Sr4Mn9O17 (C2)

The starting structure is that of Ca4Fe9O17 (C2), with Fe replaced by Mn, and Ca replaced by Sr.

VASP relaxed the atoms and the lattice in PBE+U, with PBE PAW potentials (O, Mn_pv, Sr_sv), a 520 eV cutoff, Gaussian smearing of 0.05 eV, U = 3.9 eV on Mn d and 4×4×2 k-points along the computed cell's own vectors. r2SCAN was run once at that geometry, with no U, from the same starting spins. The spins are collinear and spin–orbit coupling is left out, so no moment has an orbital part. An atom's moment is the part within a sphere round it, so the atoms' moments needn't add up to the cell's. In a test, such moments on V to Ni lay typically 0.2 to 0.4 μB from measured ordered moments. In a test, a search of spin orders like the one below ended with antiparallel spins for three in four known antiferromagnets, and with parallel ones for seven in eight ferromagnets.

Computing times, on virtual CPUs of a shared Intel Xeon server
Method | k-points | Work | Runs | Total CPU time
PBE+U (VASP) | 4×4×2 | 1 cell of 30 atoms, relaxed | 6 | 13 h
r2SCAN (VASP) | 4×4×2 | 1 cell of 30 atoms, fixed geometry | 1 | 4 h
A total includes any relaxation, mostly from another method's geometry, and further runs for band edges, spin states, other properties or references, whose cells and meshes can differ.

A machine-learned potential finds that the relaxed structure, once disturbed, distorts and gains about 7 meV per atom or more. In a metal, r2SCAN tends to overstate moments. The PBE+U formation energy is against the pure elements, each relaxed by the same method but with no U on Mn. It includes the fitted corrections of Wang et al. (2021) that the Materials Project uses: −0.687 eV for each O and −1.668 eV for each Mn. In a test on known compounds, such values lay typically 0.05 eV per atom from measured enthalpies, and over 0.18 in one case of ten. It doesn't show whether the crystal is stable against other compounds.

The crystal is monoclinic (C2). Its 30-atom cell in JSON:
{"lattice_angstrom": [[5.45, -3.1313, 0.0027], [5.45, 3.1313, 0.0027], [-1.7897, 0.0, 11.6176]], "species": ["O", "O", "O", "O", "O", "O", "O", "O", "O", "O", "O", "O", "O", "O", "O", "O", "O", "Mn", "Mn", "Mn", "Mn", "Mn", "Mn", "Mn", "Mn", "Mn", "Sr", "Sr", "Sr", "Sr"], "fractional": [[0.8375, 0.823, 0.9812], [0.177, 0.1625, 0.0188], [0.8465, 0.1377, 0.8359], [0.8623, 0.1535, 0.1641], [0.1542, 0.4238, 0.836], [0.5762, 0.8458, 0.164], [0.4396, 0.8366, 0.8365], [0.1634, 0.5604, 0.1635], [0.5058, 0.4942, 0.0], [0.5641, 0.0821, 0.5893], [0.9179, 0.4359, 0.4107], [0.1102, 0.6354, 0.5979], [0.3646, 0.8898, 0.4021], [0.8746, 0.9255, 0.4095], [0.0745, 0.1254, 0.5905], [0.4099, 0.389, 0.4163], [0.611, 0.5901, 0.5837], [0.5077, 0.8341, 0.0001], [0.1659, 0.4923, 0.9999], [0.847, 0.153, 0.0], [0.1354, 0.1234, 0.7747], [0.8766, 0.8646, 0.2253], [0.7333, 0.7628, 0.492], [0.2372, 0.2667, 0.508], [0.2393, 0.7607, 0.5], [0.7421, 0.2579, 0.5], [0.4654, 0.4568, 0.7558], [0.5432, 0.5346, 0.2442], [0.2131, 0.1982, 0.2413], [0.8018, 0.7869, 0.7587]]}

Spin moments in μB, in the same order of atoms:
PBE+U: −0.09 −0.09 −0.02 −0.02 −0.04 −0.04 −0.04 −0.04 −0.08 −0.04 −0.04 0.02 0.02 −0.08 −0.08 −0.07 −0.07 3.95 3.95 3.96 4.40 4.40 3.94 3.94 3.91 3.99 0.01 0.01 0.01 0.01
r2SCAN: −0.02 −0.02 0.04 0.04 0.03 0.03 0.03 0.03 −0.01 0.02 0.02 0.10 0.10 −0.03 −0.03 −0.01 −0.01 3.79 3.79 3.79 4.24 4.24 3.80 3.80 3.74 3.86 0.01 0.01 0.01 0.01

Net spin moment of the 30-atom cell: PBE+U gives 37.00 μB, r2SCAN gives 37.00 μB
Formation energy: PBE+U gives −2.315 eV/atom
Volume: PBE+U gives 13.22 Å³ per atom

In PBE+U the state given has parallel spins, and no gap or one of under 0.1 eV. Its spins started with sizes of 5 μB on Mn. The crystal was first relaxed from a start with parallel spins, and two other patterns of signs were then tried at that geometry. The first state is the one given. The nearest other had antiparallel spins that don't cancel, with a net moment of 2.71 μB for this cell, and lay 42 meV per atom of Mn above it. An order that wasn't tried may lie lower. The relaxation kept the symmetry of the atoms and their starting spins. Any distortions of under 0.02 Å were then averaged out.